Relaxed structures: Cd6S5Se

In Cd6S5Se, every Cd atom was replaced by Mg, Cu or Hg. Each began in the structure of Cd6S5Se, and the atoms and the lattice relaxed within its symmetry.

Mg6S5Se (C222), relaxed in PBEsol:
{"group": "C222", "cell": {"a": 5.702, "b": 17.078, "c": 5.7}, "sites": [["Mg", "4k", 0.25, 0.25, 0.753], ["Mg", "8l", 0.2432, 0.4137, 0.258], ["S", "2c", 0, 0.5, 0.5], ["S", "4g", 0, 0.3323, 0], ["S", "4h", 0, 0.1688, 0.5], ["Se", "2a", 0, 0, 0]]}

Cu6S5Se (C222), relaxed in PBEsol:
{"group": "C222", "cell": {"a": 5.211, "b": 15.236, "c": 5.217}, "sites": [["Cu", "4k", 0.25, 0.25, 0.7491], ["Cu", "8l", 0.2381, 0.4118, 0.2608], ["S", "2c", 0, 0.5, 0.5], ["S", "4g", 0, 0.3313, 0], ["S", "4h", 0, 0.1678, 0.5], ["Se", "2a", 0, 0, 0]]}

Hg6S5Se (C222), relaxed in PBEsol:
{"group": "C222", "cell": {"a": 5.92, "b": 17.739, "c": 5.921}, "sites": [["Hg", "4k", 0.25, 0.25, 0.7546], ["Hg", "8l", 0.2446, 0.4138, 0.2586], ["S", "2c", 0, 0.5, 0.5], ["S", "4g", 0, 0.3328, 0], ["S", "4h", 0, 0.1689, 0.5], ["Se", "2a", 0, 0, 0]]}

Hg6S5Se (C222), held on the lattice of Cd6S5Se, relaxed in r2SCAN:
{"group": "C222", "cell": {"a": 5.922, "b": 17.75, "c": 5.921}, "sites": [["Hg", "4k", 0.25, 0.25, 0.7567], ["Hg", "8l", 0.2456, 0.4138, 0.2596], ["S", "2c", 0, 0.5, 0.5], ["S", "4g", 0, 0.3332, 0], ["S", "4h", 0, 0.1694, 0.5], ["Se", "2a", 0, 0, 0]]}

Hg6S5Se (C222), held on the lattice of Cd6S5Se, relaxed in PBEsol:
{"group": "C222", "cell": {"a": 5.868, "b": 17.59, "c": 5.868}, "sites": [["Hg", "4k", 0.25, 0.25, 0.7556], ["Hg", "8l", 0.2449, 0.4137, 0.2593], ["S", "2c", 0, 0.5, 0.5], ["S", "4g", 0, 0.333, 0], ["S", "4h", 0, 0.1692, 0.5], ["Se", "2a", 0, 0, 0]]}
